Relaxed structures: Ti6CN5

Biaxial strain was applied to Ti6CN5 in the (100) plane. Positive strain is tensile. Indices refer to the conventional cell of the ordered crystal (C2/m). On the cubic axes of the simpler crystal in which C and N aren't told apart, (100) is of the type {111}. The atoms and the rest of the lattice relaxed, so that the only stress is the imposed one.

Ti6CN5 (C2/m), -1% biaxial strain in the (100) plane, relaxed in r2SCAN (VASP):
{"group": "C2/m", "cell": {"a": 5.235, "b": 8.936, "c": 5.161, "beta": 109.22}, "sites": [["C", "2d", 0, 0.5, 0.5], ["N", "2a", 0, 0, 0], ["N", "4g", 0, 0.3338, 0], ["N", "4h", 0, 0.1667, 0.5], ["Ti", "4i", 0.2466, 0.5, 0.2569], ["Ti", "8j", 0.246, 0.3356, 0.7499]]}

Ti6CN5 (C2/m), -1% biaxial strain in the (100) plane, relaxed in PBEsol (Quantum ESPRESSO):
{"group": "C2/m", "cell": {"a": 5.193, "b": 8.86, "c": 5.116, "beta": 109.18}, "sites": [["C", "2d", 0, 0.5, 0.5], ["N", "2a", 0, 0, 0], ["N", "4g", 0, 0.3338, 0], ["N", "4h", 0, 0.1667, 0.5], ["Ti", "4i", 0.248, 0.5, 0.2548], ["Ti", "8j", 0.2473, 0.3348, 0.75]]}

Ti6CN5 (C2/m), +1% biaxial strain in the (100) plane, relaxed in r2SCAN (VASP):
{"group": "C2/m", "cell": {"a": 5.192, "b": 9.116, "c": 5.265, "beta": 109.82}, "sites": [["C", "2d", 0, 0.5, 0.5], ["N", "2a", 0, 0, 0], ["N", "4g", 0, 0.3341, 0], ["N", "4h", 0, 0.167, 0.5], ["Ti", "4i", 0.2457, 0.5, 0.258], ["Ti", "8j", 0.2458, 0.3361, 0.7496]]}

Ti6CN5 (C2/m), +1% biaxial strain in the (100) plane, relaxed in PBEsol (Quantum ESPRESSO):
{"group": "C2/m", "cell": {"a": 5.146, "b": 9.039, "c": 5.219, "beta": 109.81}, "sites": [["C", "2d", 0, 0.5, 0.5], ["N", "2a", 0, 0, 0], ["N", "4g", 0, 0.334, 0], ["N", "4h", 0, 0.167, 0.5], ["Ti", "4i", 0.2475, 0.5, 0.2556], ["Ti", "8j", 0.2472, 0.3351, 0.7497]]}

Ti6CN5 (C2/m), +2% biaxial strain in the (100) plane, relaxed in r2SCAN (VASP):
{"group": "C2/m", "cell": {"a": 5.172, "b": 9.206, "c": 5.317, "beta": 110.11}, "sites": [["C", "2d", 0, 0.5, 0.5], ["N", "2a", 0, 0, 0], ["N", "4g", 0, 0.3342, 0], ["N", "4h", 0, 0.1671, 0.5], ["Ti", "4i", 0.2453, 0.5, 0.2585], ["Ti", "8j", 0.2458, 0.3364, 0.7495]]}

Ti6CN5 (C2/m), +2% biaxial strain in the (100) plane, relaxed in PBEsol (Quantum ESPRESSO):
{"group": "C2/m", "cell": {"a": 5.123, "b": 9.129, "c": 5.271, "beta": 110.11}, "sites": [["C", "2d", 0, 0.5, 0.5], ["N", "2a", 0, 0, 0], ["N", "4g", 0, 0.3341, 0], ["N", "4h", 0, 0.1671, 0.5], ["Ti", "4i", 0.2473, 0.5, 0.2558], ["Ti", "8j", 0.2473, 0.3353, 0.7495]]}

Ti6CN5 (C2/m), +2% biaxial strain in the (100) plane, other dimensions held, relaxed in r2SCAN (VASP):
{"group": "C2/m", "cell": {"a": 5.225, "b": 9.206, "c": 5.317, "beta": 109.88}, "sites": [["C", "2d", 0, 0.5, 0.5], ["N", "2a", 0, 0, 0], ["N", "4g", 0, 0.3342, 0], ["N", "4h", 0, 0.167, 0.5], ["Ti", "4i", 0.2452, 0.5, 0.2589], ["Ti", "8j", 0.2453, 0.3365, 0.7496]]}

Ti6CN5 (C2/m), +2% biaxial strain in the (100) plane, other dimensions held, relaxed in PBEsol (Quantum ESPRESSO):
{"group": "C2/m", "cell": {"a": 5.181, "b": 9.129, "c": 5.271, "beta": 109.85}, "sites": [["C", "2d", 0, 0.5, 0.5], ["N", "2a", 0, 0, 0], ["N", "4g", 0, 0.3341, 0], ["N", "4h", 0, 0.167, 0.5], ["Ti", "4i", 0.2471, 0.5, 0.2563], ["Ti", "8j", 0.2468, 0.3354, 0.7497]]}
